Relaxed structures: Cu2Al5

Films of Cu2Al5 with (010) faces were cut to different thicknesses. Each has the bulk's composition, and bare surfaces. Indices refer to the conventional cell of the ordered crystal (P-1). The in-plane lattice was held at the bulk's, and all atoms relaxed.

The (010) surface of Cu2Al5 (P-1), 5.7 Å film, relaxed in LDA (VASP):
7
Lattice="2.7405 0.0077 0 -0.0269 6.4772 0 0 0 17.9691" pbc="T T F"
Al 0.005 1.906 6.527
Al 1.367 4.155 7.692
Cu -0.011 6.231 8.025
Al 1.377 1.633 8.985
Cu -0.002 3.504 9.944
Al 1.361 5.588 10.277
Al 0.009 1.352 11.442

The (010) surface of Cu2Al5 (P-1), 11.3 Å film, relaxed in LDA (VASP):
14
Lattice="2.7405 0.0077 0 -0.0269 6.4772 0 0 0 23.6406" pbc="T T F"
Al 0.012 1.946 6.545
Al 1.375 4.18 7.678
Cu -0.003 6.261 8.011
Al 1.386 1.68 8.977
Cu 0.007 3.52 10.051
Al 1.369 5.67 10.194
Al 0.015 1.276 11.437
Al 1.376 3.615 12.204
Al -0.005 5.698 13.447
Cu 1.383 1.371 13.589
Al 0.005 3.211 14.663
Cu 1.367 5.107 15.629
Al 0.016 0.711 15.962
Al 1.379 2.945 17.096

The (010) surface of Cu2Al5 (P-1), 17.0 Å film, relaxed in LDA (VASP):
21
Lattice="2.7405 0.0077 0 -0.0269 6.4772 0 0 0 29.3122" pbc="T T F"
Al 0.029 1.814 6.566
Al 1.391 4.068 7.692
Cu 0.013 6.145 8.06
Al 1.401 1.577 9
Cu 0.021 3.447 10.019
Al 1.383 5.599 10.236
Al 0.026 1.244 11.455
Al 1.387 3.595 12.18
Al 0.004 5.691 13.437
Cu 1.392 1.373 13.619
Al 0.014 3.258 14.656
Cu 1.375 5.151 15.693
Al 0.023 0.825 15.875
Al 1.38 2.929 17.132
Al 0.001 5.272 17.857
Al 1.384 0.924 19.076
Cu 0.006 3.069 19.293
Al 1.367 4.946 20.312
Cu 0.014 0.371 21.253
Al 1.377 2.456 21.621
Al -0.002 4.702 22.746
